Relaxed structures: Ag4Cu

Films of Ag4Cu with (100) faces were cut to different thicknesses. Each has the bulk's composition, and bare surfaces. The in-plane lattice was held at the bulk's, and all atoms relaxed.

The (100) surface of Ag4Cu (Cmcm), 4.0 Å film, relaxed in r2SCAN:
20
Lattice="20.0117 0 0 0 4.0363 0 0 0 14.9794" pbc="T T F"
Ag 1.038 1.009 5.98
Ag 18.974 3.027 5.98
Ag 16.958 1.009 6.298
Ag 3.054 3.027 6.298
Ag 5.115 1.009 6.515
Ag 14.896 3.027 6.515
Ag 12.697 1.009 6.722
Ag 7.314 3.027 6.722
Cu 9.196 1.009 7.175
Cu 10.816 3.027 7.175
Cu 19.202 1.009 7.804
Cu 0.81 3.027 7.804
Ag 2.692 1.009 8.258
Ag 17.32 3.027 8.258
Ag 15.121 1.009 8.464
Ag 4.89 3.027 8.464
Ag 6.952 1.009 8.681
Ag 13.06 3.027 8.681
Ag 11.044 1.009 8.999
Ag 8.968 3.027 8.999

The (100) surface of Ag4Cu (Cmcm), 4.0 Å film, relaxed in PBEsol:
20
Lattice="19.7962 0 0 0 3.9978 0 0 0 14.9794" pbc="T T F"
Ag 1.024 0.999 6.027
Ag 18.772 2.998 6.027
Ag 16.772 0.999 6.309
Ag 3.024 2.998 6.309
Ag 5.058 0.999 6.524
Ag 14.738 2.998 6.524
Ag 12.597 0.999 6.727
Ag 7.199 2.998 6.727
Cu 9.072 0.999 7.152
Cu 10.724 2.998 7.152
Cu 18.97 0.999 7.828
Cu 0.826 2.998 7.828
Ag 2.699 0.999 8.252
Ag 17.098 2.998 8.252
Ag 14.956 0.999 8.456
Ag 4.84 2.998 8.456
Ag 6.874 0.999 8.67
Ag 12.922 2.998 8.67
Ag 10.922 0.999 8.953
Ag 8.874 2.998 8.953

The (100) surface of Ag4Cu (Cmcm), 5.9 Å film, relaxed in r2SCAN:
30
Lattice="20.0117 0 0 0 4.0363 0 0 0 16.9588" pbc="T T F"
Ag 5.112 1.009 6.438
Ag 12.787 1.009 6.395
Ag 7.225 3.027 6.395
Ag 14.899 3.027 6.438
Ag 17.014 1.009 6.52
Ag 2.998 3.027 6.52
Cu 9.145 1.009 6.643
Cu 10.867 3.027 6.643
Ag 0.968 1.009 6.67
Ag 19.043 3.027 6.67
Ag 3.09 1.009 8.479
Ag 7.12 1.009 8.479
Ag 10.97 1.009 8.479
Ag 14.872 1.009 8.479
Cu 18.989 1.009 8.479
Cu 1.022 3.027 8.479
Ag 5.14 3.027 8.479
Ag 9.042 3.027 8.479
Ag 12.892 3.027 8.479
Ag 16.921 3.027 8.479
Ag 0.968 1.009 10.289
Cu 9.145 1.009 10.316
Cu 10.867 3.027 10.316
Ag 19.043 3.027 10.289
Ag 17.014 1.009 10.439
Ag 2.998 3.027 10.439
Ag 5.112 1.009 10.52
Ag 14.899 3.027 10.52
Ag 12.787 1.009 10.564
Ag 7.225 3.027 10.564

The (100) surface of Ag4Cu (Cmcm), 5.9 Å film, relaxed in PBEsol:
30
Lattice="19.7962 0 0 0 3.9978 0 0 0 16.9588" pbc="T T F"
Ag 12.677 0.999 6.429
Ag 7.119 2.998 6.429
Ag 5.042 0.999 6.464
Ag 16.834 0.999 6.538
Ag 2.962 2.998 6.538
Ag 14.754 2.998 6.464
Ag 0.957 0.999 6.677
Cu 9.026 0.999 6.66
Cu 10.77 2.998 6.66
Ag 18.839 2.998 6.677
Ag 3.044 0.999 8.479
Ag 7.032 0.999 8.479
Ag 10.853 0.999 8.479
Ag 14.728 0.999 8.479
Cu 18.783 0.999 8.479
Cu 1.013 2.998 8.479
Ag 5.068 2.998 8.479
Ag 8.944 2.998 8.479
Ag 12.765 2.998 8.479
Ag 16.752 2.998 8.479
Ag 0.957 0.999 10.282
Cu 9.026 0.999 10.299
Cu 10.77 2.998 10.299
Ag 18.839 2.998 10.282
Ag 16.834 0.999 10.42
Ag 2.962 2.998 10.42
Ag 5.042 0.999 10.495
Ag 12.677 0.999 10.53
Ag 7.119 2.998 10.53
Ag 14.754 2.998 10.495

The (100) surface of Ag4Cu (Cmcm), 7.9 Å film, relaxed in r2SCAN:
40
Lattice="20.0117 0 0 0 4.0363 0 0 0 18.9383" pbc="T T F"
Ag 16.892 1.009 6.302
Ag 3.119 3.027 6.302
Ag 1.003 1.009 6.393
Ag 5.343 1.009 6.407
Ag 14.668 3.027 6.407
Ag 19.009 3.027 6.393
Ag 12.494 1.009 6.624
Ag 7.517 3.027 6.624
Cu 9.28 1.009 7.005
Cu 10.732 3.027 7.005
Cu 18.962 1.009 8.124
Cu 1.049 3.027 8.124
Ag 3.118 1.009 8.224
Ag 16.893 3.027 8.224
Ag 14.877 1.009 8.4
Ag 5.135 3.027 8.4
Ag 7.126 1.009 8.654
Ag 12.885 3.027 8.654
Ag 10.954 1.009 8.984
Ag 9.058 3.027 8.984
Ag 0.948 1.009 9.954
Ag 19.064 3.027 9.954
Ag 17.132 1.009 10.284
Ag 2.88 3.027 10.284
Ag 4.871 1.009 10.539
Ag 15.14 3.027 10.539
Ag 13.124 1.009 10.714
Ag 6.888 3.027 10.714
Cu 8.956 1.009 10.814
Cu 11.055 3.027 10.814
Cu 19.286 1.009 11.934
Cu 0.726 3.027 11.934
Ag 2.488 1.009 12.314
Ag 17.523 3.027 12.314
Ag 11.009 1.009 12.545
Ag 15.349 1.009 12.531
Ag 4.662 3.027 12.531
Ag 9.003 3.027 12.545
Ag 6.886 1.009 12.636
Ag 13.125 3.027 12.636

The (100) surface of Ag4Cu (Cmcm), 7.9 Å film, relaxed in PBEsol:
40
Lattice="19.7962 0 0 0 3.9978 0 0 0 18.9383" pbc="T T F"
Ag 16.713 0.999 6.339
Ag 3.083 2.998 6.339
Ag 0.992 0.999 6.42
Ag 5.265 0.999 6.44
Ag 14.531 2.998 6.44
Ag 18.805 2.998 6.42
Ag 12.401 0.999 6.651
Ag 7.395 2.998 6.651
Cu 9.155 0.999 7.012
Cu 10.641 2.998 7.012
Cu 18.757 0.999 8.15
Cu 1.04 2.998 8.15
Ag 3.077 0.999 8.246
Ag 16.72 2.998 8.246
Ag 14.724 0.999 8.415
Ag 5.072 2.998 8.415
Ag 7.041 0.999 8.659
Ag 12.755 2.998 8.659
Ag 10.838 0.999 8.964
Ag 8.959 2.998 8.964
Ag 0.94 0.999 9.975
Ag 18.857 2.998 9.975
Ag 16.939 0.999 10.279
Ag 2.857 2.998 10.279
Ag 4.826 0.999 10.523
Ag 14.97 2.998 10.523
Ag 12.975 0.999 10.693
Ag 6.821 2.998 10.693
Cu 8.858 0.999 10.788
Cu 10.938 2.998 10.788
Cu 19.053 0.999 11.926
Cu 0.743 2.998 11.926
Ag 2.503 0.999 12.288
Ag 17.293 2.998 12.288
Ag 10.89 0.999 12.518
Ag 15.163 0.999 12.498
Ag 4.633 2.998 12.498
Ag 8.906 2.998 12.518
Ag 6.815 0.999 12.599
Ag 12.982 2.998 12.599
